Computed properties of Al3C2Si (P63/mmc)

Al3C2Si was modelled from Ti3C2Si (P63/mmc) by replacing Ti by Al.

Structure relaxed by PBEsol in a DFT program. Relaxed separately: the machine-learned potential SevenNet-l3i5.

Computing times, on virtual CPUs of a shared Intel Xeon (Granite Rapids) server
Method | k-points | One run
PBEsol | 13×13×2 | 33 s on 1 CPU
r2SCAN | 13×13×2 | 19 s on 1 CPU
SevenNet-l3i5 | n/a | under 1 s on 1 CPU
One run is the wall time to compute the 12-atom cell from scratch, at fixed geometry with those k-points, plus any analysis of its bands, orbitals and charges, which differs between methods.

A machine-learned potential finds that this structure, once disturbed, distorts and gains at least 66 meV per atom. The density of states is a broadened average over interpolated bands, and can be 20% or more from the value at the Fermi level itself. The formation energy's elemental references include diamond-cubic C.

data_Al3C2Si
_symmetry_space_group_name_H-M 'P63/mmc'
_symmetry_Int_Tables_number 194
_cell_length_a 3.006
_cell_length_b 3.006
_cell_length_c 17.986
_cell_angle_alpha 90
_cell_angle_beta 90
_cell_angle_gamma 120
loop_
_atom_site_label
_atom_site_fract_x
_atom_site_fract_y
_atom_site_fract_z
C1 0.3333 0.6667 0.0706
Si1 0 0 0.25
Al1 0.6667 0.3333 0.126
Al2 0 0 0

Property | PBEsol | SevenNet-l3i5
Formation energy (eV/atom) | 0.128 | 0.230
Volume per atom (Å³) | 11.73 | 11.86
Bulk modulus (GPa) | 125 | n/a
Density of states within 0.4 eV of E_F (states/eV per atom) | 0.31 | n/a
Shear modulus (GPa) | 57 | n/a
Highest phonon at Γ (cm⁻¹) | 670 | 683

It has no band gap in PBEsol.

At 0 K, PBEsol finds no imaginary vibration at the zone centre, though SevenNet-l3i5 finds almost no stiffness against one strain. In PBEsol it is unstable against its elements.